Relaxed structures: Au

Hydrostatic pressure was applied to Au. The atoms and the lattice relaxed at each pressure.

Au (Fm-3m), relaxed in PBE+D3(BJ) (GPAW):
{"group": "Fm-3m", "cell": {"a": 4.121}, "sites": [["Au", "4a", 0, 0, 0]]}

Au (Fm-3m), relaxed in PW91 (SIESTA):
{"group": "Fm-3m", "cell": {"a": 4.152}, "sites": [["Au", "4a", 0, 0, 0]]}

Au (Fm-3m), at 4 GPa, relaxed in PBEsol (VASP):
{"group": "Fm-3m", "cell": {"a": 4.053}, "sites": [["Au", "4a", 0, 0, 0]]}

Au (Fm-3m), at 4 GPa, relaxed in PBE+D3(BJ) (GPAW):
{"group": "Fm-3m", "cell": {"a": 4.089}, "sites": [["Au", "4a", 0, 0, 0]]}

Au (Fm-3m), at 8 GPa, relaxed in PBEsol (VASP):
{"group": "Fm-3m", "cell": {"a": 4.027}, "sites": [["Au", "4a", 0, 0, 0]]}

Au (Fm-3m), at 8 GPa, relaxed in PBE+D3(BJ) (GPAW):
{"group": "Fm-3m", "cell": {"a": 4.062}, "sites": [["Au", "4a", 0, 0, 0]]}

Au (Fm-3m), at 12 GPa, relaxed in PBEsol (VASP):
{"group": "Fm-3m", "cell": {"a": 4.004}, "sites": [["Au", "4a", 0, 0, 0]]}

Au (Fm-3m), at 12 GPa, relaxed in PBE+D3(BJ) (GPAW):
{"group": "Fm-3m", "cell": {"a": 4.037}, "sites": [["Au", "4a", 0, 0, 0]]}

Au (Fm-3m), at 16 GPa, relaxed in PBEsol (VASP):
{"group": "Fm-3m", "cell": {"a": 3.983}, "sites": [["Au", "4a", 0, 0, 0]]}

Au (Fm-3m), at 16 GPa, relaxed in PBE+D3(BJ) (GPAW):
{"group": "Fm-3m", "cell": {"a": 4.015}, "sites": [["Au", "4a", 0, 0, 0]]}

Au (Fm-3m), at 16 GPa, relaxed in PW91 (SIESTA):
{"group": "Fm-3m", "cell": {"a": 4.046}, "sites": [["Au", "4a", 0, 0, 0]]}
